Relaxed structures: TiMo

In TiMo, every Ti atom was replaced by Nb or Ta. Each began in the structure of TiMo, and the atoms and the lattice relaxed within its symmetry.

TiMo (Amm2), relaxed in r2SCAN (our DFT code):
{"group": "Amm2", "cell": {"a": 4.433, "b": 6.412, "c": 8.965}, "sites": [["Mo", "2a", 0, 0, 0.5179], ["Mo", "2b", 0.5, 0, 0.2567], ["Mo", "4e", 0.5, 0.2459, 0.5113], ["Ti", "2a", 0, 0, 0.9989], ["Ti", "2b", 0.5, 0, 0.7693], ["Ti", "4d", 0, 0.2293, 0.261]]}

TiMo (Amm2), relaxed in PBEsol (our DFT code):
{"group": "Amm2", "cell": {"a": 4.406, "b": 6.342, "c": 8.877}, "sites": [["Mo", "2a", 0, 0, 0.518], ["Mo", "2b", 0.5, 0, 0.2575], ["Mo", "4e", 0.5, 0.2467, 0.5113], ["Ti", "2a", 0, 0, 0.0001], ["Ti", "2b", 0.5, 0, 0.7675], ["Ti", "4d", 0, 0.2307, 0.2608]]}

TiMo (Amm2), relaxed in BEEF-vdW (VASP):
{"group": "Amm2", "cell": {"a": 4.461, "b": 6.425, "c": 8.984}, "sites": [["Mo", "2a", 0, 0, 0.518], ["Mo", "2b", 0.5, 0, 0.2572], ["Mo", "4e", 0.5, 0.2468, 0.5114], ["Ti", "2a", 0, 0, 0.9998], ["Ti", "2b", 0.5, 0, 0.7681], ["Ti", "4d", 0, 0.231, 0.2607]]}

TiMo (Amm2), relaxed in r2SCAN+rVV10+SOC (our DFT code):
{"group": "Amm2", "cell": {"a": 4.425, "b": 6.393, "c": 8.937}, "sites": [["Mo", "2a", 0, 0, 0.518], ["Mo", "2b", 0.5, 0, 0.2568], ["Mo", "4e", 0.5, 0.2461, 0.5113], ["Ti", "2a", 0, 0, 0.9988], ["Ti", "2b", 0.5, 0, 0.7691], ["Ti", "4d", 0, 0.2294, 0.261]]}

TiMo (Amm2), relaxed in HSE06 (our DFT code):
{"group": "Amm2", "cell": {"a": 4.427, "b": 6.386, "c": 8.939}, "sites": [["Mo", "2a", 0, 0, 0.5172], ["Mo", "2b", 0.5, 0, 0.2554], ["Mo", "4e", 0.5, 0.245, 0.5113], ["Ti", "2a", 0, 0, 0.9971], ["Ti", "2b", 0.5, 0, 0.7718], ["Ti", "4d", 0, 0.2273, 0.2616]]}

NbMo (Amm2), relaxed in PBEsol (our DFT code):
{"group": "Amm2", "cell": {"a": 4.508, "b": 6.39, "c": 9.039}, "sites": [["Mo", "2a", 0, 0, 0.5105], ["Mo", "2b", 0.5, 0, 0.2609], ["Mo", "4e", 0.5, 0.2477, 0.511], ["Nb", "2a", 0, 0, 0.0112], ["Nb", "2b", 0.5, 0, 0.761], ["Nb", "4d", 0, 0.2466, 0.2609]]}

NbMo (Amm2), relaxed in BEEF-vdW (VASP):
{"group": "Amm2", "cell": {"a": 4.563, "b": 6.473, "c": 9.143}, "sites": [["Mo", "2a", 0, 0, 0.5108], ["Mo", "2b", 0.5, 0, 0.2606], ["Mo", "4e", 0.5, 0.2476, 0.511], ["Nb", "2a", 0, 0, 0.0109], ["Nb", "2b", 0.5, 0, 0.7613], ["Nb", "4d", 0, 0.2464, 0.2609]]}

NbMo (Amm2), relaxed in r2SCAN+rVV10+SOC (our DFT code):
{"group": "Amm2", "cell": {"a": 4.53, "b": 6.429, "c": 9.08}, "sites": [["Mo", "2a", 0, 0, 0.5106], ["Mo", "2b", 0.5, 0, 0.2607], ["Mo", "4e", 0.5, 0.2474, 0.511], ["Nb", "2a", 0, 0, 0.011], ["Nb", "2b", 0.5, 0, 0.7612], ["Nb", "4d", 0, 0.2462, 0.2609]]}

NbMo (Amm2), relaxed in HSE06 (our DFT code):
{"group": "Amm2", "cell": {"a": 4.534, "b": 6.42, "c": 9.03}, "sites": [["Mo", "2a", 0, 0, 0.5111], ["Mo", "2b", 0.5, 0, 0.2606], ["Mo", "4e", 0.5, 0.2469, 0.511], ["Nb", "2a", 0, 0, 0.0107], ["Nb", "2b", 0.5, 0, 0.7612], ["Nb", "4d", 0, 0.2455, 0.2608]]}

TaMo (Amm2), relaxed in r2SCAN (our DFT code):
{"group": "Amm2", "cell": {"a": 4.544, "b": 6.464, "c": 9.076}, "sites": [["Mo", "2a", 0, 0, 0.5124], ["Mo", "2b", 0.5, 0, 0.2594], ["Mo", "4e", 0.5, 0.2468, 0.5108], ["Ta", "2a", 0, 0, 0.0088], ["Ta", "2b", 0.5, 0, 0.7632], ["Ta", "4d", 0, 0.2439, 0.2609]]}

TaMo (Amm2), relaxed in PBEsol (our DFT code):
{"group": "Amm2", "cell": {"a": 4.509, "b": 6.415, "c": 9.034}, "sites": [["Mo", "2a", 0, 0, 0.5119], ["Mo", "2b", 0.5, 0, 0.2598], ["Mo", "4e", 0.5, 0.2471, 0.5109], ["Ta", "2a", 0, 0, 0.0094], ["Ta", "2b", 0.5, 0, 0.7626], ["Ta", "4d", 0, 0.2447, 0.2609]]}

TaMo (Amm2), relaxed in r2SCAN+rVV10+SOC (our DFT code):
{"group": "Amm2", "cell": {"a": 4.532, "b": 6.443, "c": 9.052}, "sites": [["Mo", "2a", 0, 0, 0.5124], ["Mo", "2b", 0.5, 0, 0.2594], ["Mo", "4e", 0.5, 0.2469, 0.5108], ["Ta", "2a", 0, 0, 0.0087], ["Ta", "2b", 0.5, 0, 0.7632], ["Ta", "4d", 0, 0.244, 0.2609]]}
